Computed properties of BiSb3Se4Te2 (Cm)

The starting structure is that of Sb2Se2Te (R-3m), with 1/4 of the Sb replaced by Bi in one ordered arrangement.

How was it computed?
The geometry is from r2SCAN+D3(BJ) (VASP, 450 eV cutoff) under symmetry constraints. Single-point runs followed with the hybrid HSE06@PBE (GPAW). Values from rev-vdW-DF2 (VASP) follow a separate relaxation.

Computing times, on virtual CPUs of a shared Intel Xeon server
Method | k-points | One run
r2SCAN+D3(BJ) (VASP) | 6×4×6 | not given
r2SCAN+D3(BJ) (GPAW) | 6×4×6 | 13 min on 8 CPUs
rev-vdW-DF2 (VASP) | 6×4×6 | not given
r2SCAN+rVV10 (VASP) | 6×4×6 | not given
HSE06@PBE (GPAW) | 4×2×4 | 7.6 min on 6 CPUs
One run is the wall time to compute the 10-atom cell from scratch, at fixed geometry with those k-points, plus any analysis of its bands, orbitals and charges, which differs between methods.

Spin-orbit coupling is left out of the properties listed below, though the crystal holds Bi, Sb and Te.

What does the calculation predict?
Band gap (eV): r2SCAN+D3(BJ) gives 0.65, HSE06@PBE gives 0.86, rev-vdW-DF2 gives 0.25
Formation energy (eV/atom): r2SCAN+D3(BJ) gives −0.235, rev-vdW-DF2 gives −0.222
Volume per atom (Å³): r2SCAN+D3(BJ) gives 29.42, rev-vdW-DF2 gives 29.36
Harmonic-mean electron mass (m_e): r2SCAN+D3(BJ) gives 0.127
Harmonic-mean hole mass (m_e): r2SCAN+D3(BJ) gives 0.39

In r2SCAN+D3(BJ) the gap is nearly direct; the valence edge is mainly Se p.

What is known of its stability?
At 0 K, the machine-learned potential PET-MAD-S 1.6+D3(BJ) finds no imaginary vibration in a supercell of 80 atoms.

Where are the atoms?
The crystal is monoclinic (Cm). Its primitive cell in extended XYZ format, in Å:
10
Lattice="0 4.1362 0 -0.839 0 7.1392 9.9677 -2.0681 -0.0405" pbc="T T T"
Se 2.883 2.068 6.297
Se 5.862 2.068 4.308
Se 3.285 0 2.879
Se 6.306 0 0.733
Sb 1.594 0 4.979
Sb 7.094 0 5.674
Sb 7.73 2.068 2.085
Te 9.077 2.068 7.068
Te 9.525 0 3.559
Bi 1.836 2.068 1.44